Computed properties of Hg3Mn3Se4Te2 (P3m1)

This crystal was built from Mg3Zn3Se4Te2 (P3m1; itself made from ZnSe by substitution) by replacing Zn by Mn, then replacing Mg by Hg.

We optimised the atoms and lattice with plane-wave r2SCAN in our DFT code, keeping the symmetry. For comparison we relaxed it with PBEsol (our DFT code).

Computing times, on virtual CPUs of a shared AMD EPYC server
Method | k-points | One run
r2SCAN (our DFT code) | 9×9×2 | 2.9 min on 2 CPUs
r2SCAN (VASP) | 9×9×2 | not given
PBEsol (our DFT code) | 9×9×2 | 3.2 min on 1 CPU
HLE17 (VASP) | 9×9×2 | not given
r2SCAN+rVV10 (our DFT code) | 9×9×2 | 1.8 min on 2 CPUs
HISS (our DFT code) | 5×5×1 | 1.8 min on 4 CPUs
HSE06 (our DFT code) | 9×9×2 | 2 min on 16 CPUs
PBEsol+DMFT (w2dynamics) | 10×10×2 | not given
One run is the wall time to compute the 12-atom cell from scratch, at fixed geometry with those k-points, plus any analysis of its bands, orbitals and charges, which differs between methods. DMFT's k-points and times are for primitive cells, which can have fewer atoms, and one run covers its bands and all the iterations of its loop.

The formation energy's elemental references include antiferromagnetic fcc Mn. Bulk Hg3Mn3Se4Te2 was computed with parallel spins. At its relaxed geometry under PBEsol, the lower of two antiparallel starts ends about 155 meV per magnetic atom lower, so the moment, gap and stability given are not the ground state's.

data_Hg3Mn3Se4Te2
_symmetry_space_group_name_H-M 'P3m1'
_symmetry_Int_Tables_number 156
_cell_length_a 4.388
_cell_length_b 4.388
_cell_length_c 21.315
_cell_angle_alpha 90
_cell_angle_beta 90
_cell_angle_gamma 120
loop_
_atom_site_label
_atom_site_fract_x
_atom_site_fract_y
_atom_site_fract_z
Hg1 0.3333 0.6667 0.1664
Hg2 0 0 0.5069
Hg3 0.3333 0.6667 0.6743
Mn1 0 0 0.9871
Mn2 0.6667 0.3333 0.3278
Mn3 0.6667 0.3333 0.8353
Se1 0.6667 0.3333 0.2099
Se2 0.3333 0.6667 0.5494
Se3 0.6667 0.3333 0.7167
Se4 0 0 0.8679
Te1 0.3333 0.6667 0.0341
Te2 0 0 0.374

At 0 K, the machine-learned potential MACE-MPA-0 finds no imaginary vibration in a supercell of 48 atoms.

Formation energy (eV/atom): r2SCAN gives −0.480, PBEsol gives −0.107
Spin moment per atom (μB): r2SCAN gives 1.25, PBEsol gives 1.23
Volume per atom (Å³): r2SCAN gives 29.62, PBEsol gives 28.47

It has no band gap in r2SCAN. It has none in HSE06 either. Dynamical mean-field theory (PBEsol+DMFT in w2dynamics; U = 6 eV and J = 0.76 eV on Mn d; a static U of 3 eV on Se p and 2 eV on Te p) describes the paramagnet at 600 K. Such results depend on U and J, and some true Mott insulators stay metals. The paramagnet is a semimetal, or has a gap too narrow to survive at this temperature. It has unscreened d moments of up to 4.8 μB.